Relaxed structures from a DFT study of Sn on Hf's site in HfSiO4 (I41/amd)

They can include metastable forms and reference structures, such as a clean host or a free molecule. Learned potentials proposed many of the starting structures, and made any amorphous part.

A periodic cell (Hf15O64Si16Sn), relaxed in r2SCAN:
96
Lattice="6.5812 -6.5812 5.9708 6.5812 6.5812 5.9708 -6.5812 -6.5812 5.9708" pbc="T T T"
O -1.218 -1.645 2.653
O 1.218 -1.645 2.653
Si 0 -1.646 3.731
Hf 3.293 1.647 3.732
O 3.301 -2.863 4.145
O 3.301 -0.429 4.145
O 0 -2.863 4.809
O -0.001 -0.428 4.809
Hf 0.002 -4.939 5.226
Si 3.307 -1.646 5.223
O -4.507 -4.938 5.636
O -2.072 -4.935 5.637
O 2.073 -4.934 5.639
O 4.506 -4.938 5.635
O 2.073 1.641 5.637
O 4.508 1.646 5.634
O 2.087 -1.647 6.302
O 4.51 -1.647 6.33
Si -3.29 -4.936 6.716
Si 3.291 -4.937 6.717
Hf 0.001 -1.647 6.713
Sn 6.581 -1.645 6.716
Si 3.292 1.643 6.715
Hf 6.582 4.935 6.72
O 0 -6.153 7.13
O 6.582 -6.141 7.13
O 0 -3.716 7.127
O 6.582 -3.717 7.104
O 6.582 0.427 7.105
O 6.582 2.851 7.132
O -3.293 -6.155 7.795
O 3.294 -6.155 7.796
O -3.289 -3.721 7.798
O 3.29 -3.72 7.798
O 3.289 0.428 7.798
O 3.293 2.862 7.795
Hf -3.289 -8.228 8.208
Hf 3.288 -8.229 8.206
Si 0.001 -4.934 8.206
Si 6.581 -4.921 8.208
Hf 3.288 -1.644 8.218
Si 6.582 1.631 8.21
O -1.218 -8.226 8.613
O 1.219 -8.227 8.615
O -1.215 -1.646 8.62
O 1.216 -1.646 8.62
O 5.349 -1.646 8.648
O 7.809 -1.645 8.644
O -1.217 -4.932 9.284
O 1.218 -4.931 9.285
O 5.364 -4.926 9.288
O 7.799 -4.928 9.287
O 5.365 1.634 9.288
O 7.799 1.634 9.289
Si -0.001 -8.228 9.692
Hf 3.288 -4.935 9.701
Si 0 -1.646 9.702
Si 6.581 -1.647 9.711
Hf 3.29 1.643 9.701
Hf 9.872 1.642 9.703
O 3.282 -9.444 10.115
O 3.282 -7.01 10.117
O 3.283 -2.864 10.119
O 9.879 -2.865 10.119
O 3.284 -0.427 10.121
O 9.879 -0.428 10.119
O 0 -9.458 10.755
O 0.002 -7 10.759
O 0 -2.862 10.783
O 6.582 -2.864 10.79
O 0.001 -0.432 10.784
O 6.581 -0.429 10.79
Hf -0.003 -11.52 11.185
Si 3.278 -8.228 11.194
Hf 0 -4.935 11.187
Hf 6.583 -4.934 11.197
Si 3.287 -1.646 11.197
Si 9.876 -1.647 11.196
O 2.075 -4.935 11.605
O 4.509 -4.939 11.608
O 2.073 -8.229 12.298
O 4.496 -8.227 12.274
O 2.071 -1.646 12.277
O 4.507 -1.647 12.272
O 8.657 -1.646 12.273
O 11.093 -1.646 12.276
Si 3.29 -4.937 12.687
Hf 6.583 -1.645 12.687
O 6.582 -6.157 13.097
O 6.581 -3.72 13.103
O 3.293 -6.154 13.767
O 3.289 -3.719 13.766
Hf 3.292 -8.228 14.19
Si 6.581 -4.941 14.177
O 5.362 -4.945 15.253
O 7.8 -4.944 15.255

A periodic cell (Hf15O64Si16Sn, charge +2), relaxed in r2SCAN:
96
Lattice="6.5812 -6.5812 5.9708 6.5812 6.5812 5.9708 -6.5812 -6.5812 5.9708" pbc="T T T"
O -1.196 -1.685 2.641
O 1.227 -1.657 2.683
Si -0.007 -1.666 3.742
Hf 3.285 1.628 3.75
O 3.304 -2.851 4.149
O 3.275 -0.428 4.155
O -0.051 -2.869 4.838
O -0.06 -0.462 4.84
Hf -0.01 -4.955 5.219
Si 3.259 -1.642 5.226
O -2.083 -4.92 5.642
O 2.063 -4.88 5.624
O 4.504 -4.92 5.633
O 2.081 1.64 5.649
O 4.524 1.615 5.636
O -4.519 -4.901 5.651
O 2.045 -1.659 6.308
O 4.466 -1.591 6.332
Si -3.298 -4.909 6.729
Si 3.282 -4.907 6.704
Hf 0.009 -1.662 6.707
Si 3.304 1.636 6.722
Hf 6.615 4.926 6.75
Sn 6.398 -1.749 6.893
O 0.047 -6.165 7.131
O 6.583 -6.169 7.139
O 6.592 -3.756 7.133
O -0.06 -3.72 7.149
O 6.518 0.372 7.055
O 6.592 2.814 7.125
O -3.276 -6.131 7.809
O 3.271 -6.135 7.758
O -3.326 -3.685 7.815
O 3.311 -3.69 7.793
O 3.27 0.426 7.813
O 3.335 2.855 7.796
Hf 3.337 -8.22 8.142
Hf -3.28 -8.212 8.227
Si 0.013 -4.951 8.211
Si 6.592 -4.971 8.233
Si 6.561 1.576 8.192
Hf 3.247 -1.624 8.255
O 1.263 -8.4 8.558
O 1.214 -1.66 8.618
O 7.812 -1.67 8.555
O -1.19 -1.648 8.621
O -1.169 -8.132 8.7
O 5.351 -1.672 8.703
O -1.173 -5.039 9.337
O 7.803 -4.972 9.308
O 1.234 -4.88 9.284
O 5.376 -4.924 9.299
O 5.355 1.596 9.284
O 7.782 1.599 9.268
Si 0.094 -8.39 9.65
Hf 3.313 -4.882 9.682
Si 6.63 -1.664 9.723
Si 0.024 -1.642 9.711
Hf 3.279 1.644 9.71
Hf 9.858 1.666 9.704
O 3.377 -6.96 9.995
O 3.224 -9.42 10.108
O 9.922 -2.86 10.145
O 3.291 -2.837 10.136
O 3.272 -0.418 10.142
O 9.897 -0.429 10.142
O 0.633 -7.091 10.702
O -0.104 -9.441 10.842
O 0.01 -2.852 10.796
O 6.649 -2.879 10.787
O 0.021 -0.441 10.791
O 6.638 -0.442 10.78
Si 3.216 -8.133 11.053
Hf -0.013 -11.562 11.2
Hf 6.58 -4.951 11.21
Hf 0.03 -4.848 11.198
Si 3.31 -1.63 11.226
Si 9.909 -1.642 11.224
O 2.084 -4.919 11.608
O 4.508 -4.948 11.616
O 1.593 -7.752 11.693
O 4.158 -8.204 12.339
O 2.095 -1.646 12.309
O 4.535 -1.636 12.299
O 8.684 -1.644 12.269
O 11.131 -1.642 12.28
Si 3.295 -4.936 12.7
Hf 6.613 -1.66 12.664
O 6.572 -6.182 13.109
O 6.542 -3.738 13.104
O 3.239 -6.167 13.777
O 3.312 -3.718 13.784
Si 6.566 -4.957 14.182
Hf 3.37 -8.212 14.326
O 5.353 -4.967 15.265
O 7.779 -4.917 15.27

A periodic cell (Hf15O64Si16Sn, charge -2), relaxed in r2SCAN:
96
Lattice="6.5812 -6.5812 5.9708 6.5812 6.5812 5.9708 -6.5812 -6.5812 5.9708" pbc="T T T"
O -1.229 -1.638 2.668
O 1.23 -1.638 2.668
Si 0 -1.641 3.725
Hf 3.294 1.653 3.721
O 3.274 -2.859 4.121
O 3.281 -0.426 4.124
O 0.001 -2.873 4.78
O 0.001 -0.412 4.784
Hf 0 -4.928 5.227
Si 3.208 -1.643 5.205
O -4.498 -4.934 5.62
O -2.073 -4.925 5.642
O 2.074 -4.925 5.641
O 4.498 -4.934 5.619
O 2.074 1.639 5.641
O 4.498 1.65 5.618
O 1.96 -1.64 6.235
O 4.312 -1.649 6.355
Si -3.296 -4.927 6.711
Si 3.297 -4.927 6.71
Hf 0 -1.641 6.718
Sn 6.583 -1.642 6.711
Si 3.297 1.642 6.71
Hf 6.583 4.942 6.701
O 0 -6.143 7.143
O 6.582 -3.908 7.068
O 0 -3.719 7.11
O 6.58 0.631 7.065
O 6.581 -6.26 7.183
O 6.581 2.983 7.19
O -3.298 -6.152 7.779
O 3.298 -6.151 7.779
O -3.288 -3.725 7.802
O 3.288 -3.726 7.802
O 3.291 0.44 7.801
O 3.3 2.864 7.779
Hf -3.296 -8.224 8.191
Hf 3.296 -8.224 8.193
Si 6.582 -5.015 8.216
Si 0 -4.919 8.207
Hf 3.315 -1.644 8.204
Si 6.582 1.733 8.216
O -1.229 -8.225 8.558
O 1.229 -8.225 8.558
O -1.219 -1.644 8.62
O 1.219 -1.644 8.62
O 5.257 -1.642 8.85
O 7.907 -1.642 8.852
O -1.234 -4.876 9.255
O 1.235 -4.876 9.254
O 5.364 -4.948 9.298
O 7.798 -4.948 9.299
O 5.364 1.661 9.298
O 7.798 1.661 9.299
Si 0 -8.223 9.636
Hf 3.286 -4.928 9.698
Si 0 -1.642 9.696
Hf 3.285 1.643 9.697
Hf 9.878 1.643 9.694
Si 6.581 -1.643 9.754
O 3.308 -9.441 10.091
O 3.302 -7.007 10.094
O 3.237 -2.877 10.136
O 9.927 -2.876 10.136
O 3.237 -0.408 10.136
O 9.928 -0.408 10.136
O 0 -9.547 10.541
O 0 -6.897 10.538
O -0.001 -2.861 10.772
O 6.581 -2.872 10.833
O 0 -0.422 10.771
O 6.581 -0.414 10.833
Hf 0.001 -11.489 11.191
Si 3.375 -8.225 11.175
Hf 0.002 -4.957 11.188
Hf 6.581 -4.938 11.199
Si 3.276 -1.642 11.184
Si 9.887 -1.642 11.184
O 2.083 -4.931 11.59
O 4.508 -4.942 11.613
O 4.623 -8.221 12.204
O 4.501 -1.642 12.249
O 8.662 -1.643 12.249
O 2.27 -8.232 12.325
O 2.076 -1.642 12.28
O 11.087 -1.643 12.281
Si 3.285 -4.94 12.681
Hf 6.581 -1.644 12.682
O 6.582 -6.148 13.083
O 6.582 -3.723 13.113
O 3.282 -3.716 13.75
O 3.291 -6.143 13.771
Hf 3.265 -8.225 14.171
Si 6.582 -4.947 14.178
O 5.347 -4.986 15.226
O 7.816 -4.986 15.226

A periodic cell (Hf15O64Si16Sn, charge -1, atomic moments summing to 0.9 μB), relaxed in r2SCAN:
96
Lattice="6.5812 -6.5812 5.9708 6.5812 6.5812 5.9708 -6.5812 -6.5812 5.9708" pbc="T T T"
O -1.222 -1.644 2.661
O 1.223 -1.643 2.661
Si 0 -1.644 3.73
Hf 3.296 1.65 3.732
O 3.288 -2.861 4.137
O 3.289 -0.426 4.137
O 0 -2.866 4.801
O 0 -0.42 4.8
Hf 0 -4.933 5.23
Si 3.257 -1.643 5.218
O -4.503 -4.938 5.63
O -2.072 -4.929 5.642
O 2.073 -4.93 5.642
O 4.504 -4.938 5.631
O 2.073 1.642 5.642
O 4.504 1.649 5.632
O 2.024 -1.642 6.277
O 4.414 -1.644 6.346
Si -3.293 -4.932 6.716
Si 3.293 -4.932 6.717
Hf 0.001 -1.643 6.719
Sn 6.581 -1.643 6.716
Si 3.294 1.644 6.716
Hf 6.581 4.936 6.712
O 0.001 -6.147 7.141
O 6.582 -3.811 7.087
O 0.001 -3.716 7.123
O 6.583 0.523 7.093
O 6.582 -6.2 7.154
O 6.583 2.911 7.152
O -3.295 -6.152 7.79
O 3.296 -6.153 7.79
O -3.286 -3.722 7.802
O 3.286 -3.722 7.802
O 3.287 0.434 7.802
O 3.295 2.865 7.79
Hf -3.29 -8.225 8.203
Hf 3.291 -8.225 8.202
Si 6.582 -4.968 8.214
Si 0.001 -4.925 8.211
Hf 3.297 -1.644 8.212
Si 6.582 1.682 8.214
O -1.223 -8.224 8.59
O 1.224 -8.225 8.59
O -1.216 -1.643 8.622
O 1.218 -1.643 8.623
O 5.302 -1.645 8.753
O 7.862 -1.645 8.753
O -1.226 -4.903 9.274
O 1.227 -4.903 9.275
O 5.365 -4.937 9.295
O 7.799 -4.938 9.294
O 5.365 1.654 9.296
O 7.799 1.654 9.296
Si 0.001 -8.224 9.669
Hf 3.287 -4.932 9.7
Si 0 -1.644 9.701
Si 6.582 -1.643 9.735
Hf 3.289 1.644 9.701
Hf 9.875 1.644 9.703
O 3.295 -9.441 10.108
O 3.294 -7.007 10.109
O 3.259 -2.87 10.129
O 9.905 -2.87 10.129
O 3.26 -0.418 10.129
O 9.904 -0.417 10.129
O 0 -9.504 10.652
O 0.001 -6.945 10.652
O 0.001 -2.861 10.779
O 6.582 -2.866 10.814
O 0.001 -0.427 10.78
O 6.582 -0.42 10.814
Hf 0 -11.508 11.191
Si 3.326 -8.224 11.19
Hf -0.001 -4.941 11.191
Hf 6.582 -4.935 11.201
Si 3.283 -1.644 11.192
Si 9.881 -1.644 11.192
O 2.078 -4.932 11.601
O 4.509 -4.939 11.612
O 4.557 -8.223 12.248
O 2.169 -8.226 12.318
O 2.074 -1.644 12.28
O 4.505 -1.644 12.263
O 8.659 -1.644 12.262
O 11.09 -1.644 12.28
Si 3.289 -4.937 12.687
Hf 6.582 -1.643 12.687
O 6.582 -6.151 13.094
O 6.582 -3.721 13.111
O 3.295 -6.147 13.773
O 3.287 -3.717 13.761
Hf 3.286 -8.225 14.185
Si 6.582 -4.942 14.182
O 5.356 -4.965 15.245
O 7.808 -4.965 15.246

A periodic cell (Hf41O168Si42Sn), relaxed in r2SCAN:
252
Lattice="-13.1625 0 5.9708 -6.5812 -13.1625 0 3.2906 3.2906 14.927" pbc="T T T"
O -4.514 -8.227 0.357
Si -3.291 -4.937 0.746
O -6.581 -10.294 1.138
O -6.582 -12.717 1.159
O -9.871 -12.734 1.826
O -3.289 -6.151 1.829
O -3.292 -3.719 1.826
Si -6.581 -11.5 2.24
Si -6.582 -4.954 2.238
Hf -3.29 -1.645 2.238
O -7.807 -8.227 2.678
O -5.358 -8.226 2.677
O -5.365 -1.65 2.65
O -1.216 -1.64 2.651
O -11.948 -11.518 3.321
O -7.797 -11.502 3.318
O -7.798 -4.95 3.317
O -5.365 -4.95 3.317
Hf -9.874 -11.515 3.731
Si -6.583 -8.226 3.747
Hf -9.875 -4.937 3.731
Hf -3.288 -4.936 3.73
Si -6.581 -1.648 3.73
O -3.285 -7.009 4.149
O -9.871 -2.863 4.145
O -3.29 -2.861 4.143
O -3.29 -0.428 4.143
O -9.88 -9.443 4.151
O -9.88 -7.009 4.151
O -13.168 -9.443 4.813
O -6.581 -9.443 4.825
O -13.168 -7.011 4.813
O -6.582 -7.009 4.825
O -6.582 -2.865 4.809
O -6.582 -0.432 4.81
O 0 -0.425 4.81
Hf -13.164 -11.518 5.225
Hf -6.582 -11.513 5.229
Si -9.877 -8.226 5.229
Hf -13.164 -4.935 5.226
Hf -6.581 -4.939 5.227
Si -9.872 -1.646 5.224
Si -3.29 -1.645 5.223
O -17.668 -11.518 5.635
O -15.237 -11.516 5.638
O -11.089 -11.517 5.638
O -8.657 -11.517 5.636
O -11.089 -4.935 5.638
O -8.657 -4.935 5.637
O -4.506 -4.934 5.635
O -2.072 -4.934 5.636
O -15.254 -8.227 6.305
O -11.094 -8.226 6.308
O -8.66 -8.226 6.308
O -4.506 -8.226 6.308
O -11.089 -1.644 6.304
O -8.655 -1.646 6.304
O -4.506 -1.645 6.302
O -2.074 -1.644 6.303
Si -16.454 -11.516 6.718
Si -9.872 -11.516 6.717
Hf -13.17 -8.225 6.717
Hf -6.583 -8.226 6.721
Si -9.873 -4.935 6.717
Si -3.289 -4.935 6.714
Hf -13.162 -1.639 6.718
Hf -6.581 -1.646 6.716
O -13.165 -10.3 7.131
O -6.582 -10.301 7.135
O -13.165 -6.151 7.131
O -6.583 -6.151 7.133
O -13.163 -3.716 7.131
O -6.582 -3.719 7.129
O -6.582 0.429 7.13
O 0.001 0.428 7.131
O -16.451 -10.301 7.8
O -9.872 -10.3 7.798
O -9.873 -6.151 7.798
O -3.29 -6.151 7.794
O -9.872 -3.719 7.797
O -3.289 -3.719 7.794
O -9.872 0.429 7.797
O -3.291 0.43 7.795
Si -13.163 -11.517 8.21
Hf -16.455 -8.226 8.218
Hf -9.874 -8.226 8.211
Hf -3.29 -8.227 8.21
Si -13.162 -4.933 8.21
Si -6.582 -4.934 8.21
Hf -9.871 -1.644 8.209
Hf -3.29 -1.644 8.208
Si 0 1.644 8.212
O -14.378 -8.226 8.623
O -11.948 -8.225 8.623
O -7.798 -8.226 8.626
O -5.366 -8.226 8.625
O -11.946 -1.641 8.621
O -7.797 -1.645 8.622
O -5.365 -1.645 8.621
O -1.215 -1.645 8.621
O -18.528 -11.504 9.29
O -14.378 -11.517 9.291
O -11.947 -11.516 9.29
O -14.377 -4.934 9.29
O -11.946 -4.934 9.29
O -7.798 -4.934 9.29
O -5.364 -4.934 9.286
O -1.217 1.644 9.291
O 1.217 1.644 9.291
Hf -16.451 -11.515 9.701
Si -13.163 -8.226 9.704
Si -6.582 -8.226 9.705
Hf -9.871 -4.935 9.702
Hf -3.289 -4.936 9.697
Si -13.162 -1.641 9.702
Si -6.58 -1.645 9.702
Si 0.001 -1.646 9.702
Hf -3.291 1.646 9.702
O -16.448 -9.442 10.12
O -9.873 -9.442 10.117
O -9.872 -7.009 10.117
O -3.29 -7.012 10.112
O -9.871 -2.861 10.115
O -3.29 -2.86 10.111
O -9.872 -0.428 10.116
O -3.291 -0.427 10.112
O -13.162 -9.442 10.784
O -6.583 -9.443 10.784
O -13.162 -7.01 10.783
O -6.582 -7.01 10.785
O -13.161 -2.858 10.781
O -6.582 -2.86 10.782
O -6.582 -0.429 10.782
O 0.001 -0.43 10.782
Si -16.452 -8.226 11.2
Si -9.872 -8.226 11.197
Si -3.29 -8.228 11.192
Hf -13.161 -4.934 11.194
Hf -6.576 -4.935 11.193
Si -9.871 -1.645 11.195
Si -3.29 -1.644 11.191
Hf -6.581 1.646 11.196
Hf 0 1.645 11.196
O -17.669 -11.519 11.607
O -15.236 -11.518 11.609
O -11.085 -4.935 11.609
O -8.651 -4.935 11.61
O -4.505 -4.934 11.595
O -2.073 -4.935 11.594
O -4.506 1.645 11.608
O -2.075 1.646 11.608
O 2.075 1.645 11.608
O -15.236 -8.226 12.279
O -11.087 -8.226 12.277
O -8.655 -8.226 12.277
O -4.507 -8.233 12.271
O -11.087 -1.646 12.275
O -8.655 -1.646 12.275
O -4.507 -1.641 12.27
O -2.074 -1.64 12.269
Hf -13.162 -8.226 12.689
Hf -6.58 -8.228 12.69
Si -9.868 -4.936 12.689
Si -3.288 -4.936 12.674
Hf -13.161 -1.645 12.688
Hf -6.58 -1.644 12.688
Hf -0.002 -1.645 12.689
Si -9.872 1.644 12.688
Si -3.291 1.646 12.688
O -13.161 -10.301 13.102
O -6.582 -10.302 13.101
O -13.159 -6.152 13.099
O -6.566 -6.151 13.103
O -13.158 -3.719 13.099
O -6.566 -3.72 13.103
O -6.581 0.429 13.1
O 0.001 0.429 13.1
O -3.291 -6.163 13.741
O -3.29 -3.712 13.745
O -16.454 -10.302 13.767
O -9.872 -10.302 13.77
O -9.867 -6.152 13.769
O -9.867 -3.721 13.769
O -9.871 0.428 13.768
O -3.291 0.429 13.768
Hf -9.871 -8.228 14.182
Hf -3.288 -8.225 14.172
Si -13.157 -4.935 14.179
Si -6.564 -4.936 14.183
Hf -9.871 -1.646 14.182
Hf -3.29 -1.648 14.17
Si -6.581 1.645 14.181
Si 0 1.645 14.181
O -14.377 -8.227 14.594
O -11.945 -8.227 14.595
O -7.798 -8.226 14.594
O -5.365 -8.228 14.591
O -11.945 -1.646 14.593
O -7.797 -1.647 14.594
O -5.365 -1.645 14.592
O -1.215 -1.644 14.591
O -14.375 -4.935 15.255
O -11.942 -4.936 15.26
O -7.781 -4.936 15.262
O -5.357 -4.936 15.284
O -7.797 1.644 15.261
O -5.364 1.643 15.261
O -1.217 1.644 15.26
O 1.216 1.646 15.261
Si -13.162 -8.227 15.674
Si -6.58 -8.226 15.673
Hf -9.866 -4.938 15.673
Sn -3.288 -4.938 15.673
Si -6.581 -1.647 15.674
Hf -9.872 1.644 15.673
Hf -3.291 1.639 15.674
O -16.452 -9.444 16.084
O -9.872 -9.446 16.087
O -9.871 -7.012 16.088
O -9.87 -2.864 16.087
O -3.291 -2.87 16.063
O -9.872 -0.43 16.087
O -3.291 -0.446 16.086
O -13.161 -9.444 16.753
O -13.161 -7.011 16.755
O -6.583 -7.012 16.756
O -13.161 -2.862 16.753
O -6.583 -2.862 16.756
O -6.58 -0.43 16.753
Si -9.873 -8.229 17.167
Hf -13.165 -4.937 17.162
Hf -6.58 -4.938 17.177
Si -9.872 -1.647 17.166
Hf -6.581 1.644 17.166
O -11.091 -4.936 17.579
O -8.659 -4.936 17.58
O -8.656 1.644 17.579
O -4.506 1.64 17.577
O -15.236 -8.234 18.241
O -11.089 -8.227 18.247
O -11.089 -1.647 18.246
O -8.657 -1.646 18.247
Hf -13.164 -8.229 18.66
Si -9.876 -4.936 18.66
Si -9.872 1.644 18.659
O -13.176 -6.151 19.073
O -13.176 -3.72 19.073
O -6.58 2.86 19.071
O -9.872 0.429 19.74
O -9.872 2.86 19.739
Si -13.181 -4.936 20.152
O -11.946 -1.646 20.564

A periodic cell (Hf41O168Si42Sn, charge -2), relaxed in r2SCAN:
252
Lattice="-13.1625 0 5.9708 -6.5812 -13.1625 0 3.2906 3.2906 14.927" pbc="T T T"
O -4.287 -8.23 0.399
Si -3.292 -4.937 0.747
O -6.58 -10.521 1.095
O -6.58 -12.893 1.235
O -9.856 -12.74 1.82
O -3.272 -6.136 1.846
O -3.304 -3.715 1.823
Si -6.58 -11.629 2.246
Si -6.584 -4.823 2.245
Hf -3.291 -1.645 2.239
O -1.227 -1.704 2.668
O -5.354 -1.584 2.669
O -7.904 -8.228 2.883
O -5.247 -8.229 2.883
O -7.792 -11.552 3.338
O -11.947 -11.529 3.317
O -7.797 -4.898 3.337
O -5.37 -4.901 3.336
Hf -9.869 -11.512 3.732
Hf -9.873 -4.941 3.733
Hf -3.297 -4.942 3.736
Si -6.579 -1.618 3.734
Si -6.575 -8.228 3.786
O -9.87 -2.861 4.139
O -3.299 -2.864 4.149
O -3.28 -0.428 4.148
O -9.925 -9.464 4.182
O -9.925 -6.99 4.183
O -3.224 -6.99 4.185
O -13.102 -9.451 4.796
O -13.101 -7.002 4.796
O -6.579 -2.842 4.809
O -6.582 -0.415 4.829
O -0.005 -0.449 4.81
O -6.573 -9.455 4.872
O -6.575 -7 4.87
Hf -13.158 -11.507 5.228
Hf -6.58 -11.517 5.228
Si -9.865 -8.228 5.229
Hf -13.161 -4.951 5.221
Hf -6.585 -4.937 5.227
Si -9.872 -1.65 5.223
Si -3.291 -1.646 5.224
O -17.65 -11.536 5.619
O -15.226 -11.509 5.647
O -11.088 -11.536 5.644
O -8.653 -11.516 5.646
O -11.092 -4.917 5.645
O -8.659 -4.932 5.645
O -4.512 -4.934 5.645
O -2.073 -4.919 5.648
O -15.079 -8.228 6.227
O -11.062 -8.229 6.334
O -8.647 -8.229 6.309
O -4.491 -8.228 6.312
O -11.084 -1.671 6.305
O -8.655 -1.647 6.302
O -4.507 -1.641 6.305
O -2.076 -1.649 6.306
Si -16.451 -11.519 6.718
Si -9.871 -11.518 6.718
Hf -13.118 -8.233 6.726
Hf -6.572 -8.227 6.722
Si -9.875 -4.935 6.721
Si -3.295 -4.934 6.719
Hf -13.165 -1.69 6.708
Hf -6.584 -1.642 6.713
O -13.14 -10.309 7.135
O -13.145 -6.167 7.136
O -6.593 -6.15 7.147
O -13.168 -3.746 7.126
O -6.594 -3.714 7.125
O -6.583 0.424 7.14
O 0.002 0.423 7.13
O -6.579 -10.306 7.152
O -16.432 -10.321 7.819
O -9.869 -10.305 7.802
O -9.875 -6.152 7.799
O -3.295 -6.152 7.795
O -9.869 -3.722 7.805
O -3.3 -3.715 7.796
O -9.879 0.417 7.789
O -3.289 0.428 7.794
Si -13.159 -11.522 8.215
Hf -16.466 -8.228 8.216
Hf -9.862 -8.227 8.21
Hf -3.286 -8.229 8.21
Si -13.164 -4.953 8.212
Si -6.594 -4.927 8.209
Hf -9.879 -1.648 8.21
Hf -3.294 -1.644 8.212
Si 0.002 1.635 8.215
O -14.365 -8.235 8.616
O -11.928 -8.234 8.649
O -7.796 -8.227 8.624
O -5.363 -8.232 8.625
O -11.937 -1.704 8.643
O -7.803 -1.649 8.619
O -5.37 -1.641 8.62
O -1.218 -1.642 8.62
O -18.528 -11.556 9.307
O -14.373 -11.525 9.294
O -11.942 -11.518 9.293
O -14.377 -4.936 9.294
O -11.948 -4.943 9.289
O -7.807 -4.927 9.294
O -5.374 -4.923 9.273
O -1.216 1.629 9.292
O 1.219 1.637 9.292
Hf -16.453 -11.511 9.705
Si -13.164 -8.234 9.705
Si -6.58 -8.231 9.702
Hf -9.876 -4.937 9.706
Hf -3.3 -4.936 9.699
Si -13.165 -1.67 9.704
Si -6.587 -1.642 9.698
Si -0.001 -1.642 9.698
Hf -3.288 1.645 9.702
O -9.859 -9.445 10.118
O -9.865 -7.01 10.117
O -3.292 -7.022 10.109
O -9.866 -2.864 10.123
O -3.294 -2.849 10.108
O -9.867 -0.432 10.111
O -3.293 -0.421 10.093
O -16.385 -9.465 10.157
O -6.599 -9.452 10.773
O -13.164 -9.449 10.787
O -13.166 -7.016 10.784
O -6.582 -7.012 10.774
O -13.164 -2.876 10.796
O -6.588 -2.857 10.775
O -6.598 -0.424 10.773
O 0.017 -0.425 10.774
Si -16.433 -8.227 11.203
Si -9.868 -8.227 11.195
Si -3.29 -8.243 11.187
Hf -13.173 -4.943 11.194
Hf -6.583 -4.935 11.19
Si -9.871 -1.642 11.195
Si -3.293 -1.628 11.188
Hf -6.582 1.642 11.197
Hf 0.002 1.643 11.197
O -4.521 -4.935 11.549
O -2.07 -4.935 11.548
O -17.667 -11.527 11.614
O -15.231 -11.538 11.616
O -11.104 -4.937 11.591
O -8.677 -4.935 11.611
O -4.507 1.646 11.607
O -2.075 1.643 11.605
O 2.078 1.649 11.606
O -4.527 -8.293 12.234
O -4.529 -1.578 12.236
O -2.056 -1.578 12.235
O -15.226 -8.227 12.299
O -11.091 -8.231 12.264
O -8.656 -8.221 12.277
O -11.092 -1.634 12.268
O -8.659 -1.64 12.278
Si -3.295 -4.935 12.635
Hf -13.161 -8.229 12.689
Hf -6.574 -8.225 12.683
Si -9.9 -4.933 12.684
Hf -13.164 -1.648 12.684
Hf -6.576 -1.646 12.685
Hf -0.008 -1.648 12.686
Si -9.869 1.638 12.689
Si -3.291 1.647 12.688
O -13.163 -10.301 13.101
O -6.591 -10.304 13.096
O -13.163 -6.154 13.098
O -6.616 -6.149 13.079
O -13.159 -3.72 13.101
O -6.615 -3.72 13.079
O -6.589 0.433 13.099
O 0.009 0.432 13.095
O -3.294 -6.266 13.536
O -3.294 -3.604 13.534
O -9.873 -10.282 13.749
O -9.935 -6.157 13.748
O -9.936 -3.706 13.746
O -16.449 -10.307 13.763
O -9.874 0.425 13.771
O -3.29 0.444 13.774
Hf -9.871 -8.21 14.177
Hf -3.29 -8.212 14.173
Si -13.176 -4.937 14.175
Si -6.691 -4.935 14.169
Hf -3.292 -1.659 14.175
Hf -9.876 -1.65 14.181
Si -6.583 1.646 14.181
Si 0 1.645 14.179
O -14.374 -8.232 14.597
O -11.947 -8.227 14.586
O -7.806 -8.216 14.6
O -5.383 -8.246 14.57
O -7.809 -1.652 14.601
O -11.95 -1.642 14.586
O -5.385 -1.625 14.571
O -1.199 -1.624 14.573
O -14.396 -4.936 15.236
O -7.958 -4.931 15.173
O -11.974 -4.936 15.268
O -5.582 -4.936 15.319
O -7.8 1.644 15.258
O 1.214 1.625 15.257
O -5.368 1.663 15.258
O -1.215 1.665 15.257
Si -13.158 -8.229 15.673
Si -6.58 -8.226 15.673
Hf -9.912 -4.929 15.683
Sn -3.287 -4.937 15.674
Si -6.582 -1.643 15.672
Hf -9.87 1.646 15.672
Hf -3.289 1.69 15.665
O -3.293 -2.641 16.022
O -16.45 -9.451 16.064
O -9.877 -9.415 16.079
O -9.891 -6.999 16.09
O -9.894 -2.851 16.085
O -9.878 -0.423 16.088
O -3.292 -0.269 16.162
O -13.145 -9.446 16.749
O -13.159 -7.01 16.746
O -13.165 -2.86 16.744
O -6.573 -0.417 16.743
O -6.598 -7.026 16.771
O -6.598 -2.842 16.771
Si -9.875 -8.212 17.17
Hf -13.173 -4.936 17.166
Hf -6.558 -4.935 17.168
Si -9.877 -1.639 17.167
Hf -6.574 1.649 17.168
O -11.085 -4.931 17.598
O -8.651 -4.932 17.555
O -8.653 1.645 17.576
O -4.513 1.704 17.596
O -15.217 -8.29 18.208
O -11.091 -1.647 18.248
O -8.657 -1.63 18.24
O -11.087 -8.221 18.252
Hf -13.169 -8.226 18.658
Si -9.843 -4.935 18.654
Si -9.868 1.647 18.658
O -13.133 -6.151 19.055
O -13.136 -3.721 19.055
O -6.581 2.86 19.076
O -9.872 0.414 19.722
O -9.869 2.849 19.746
Si -13.053 -4.937 20.144
O -11.938 -1.657 20.572
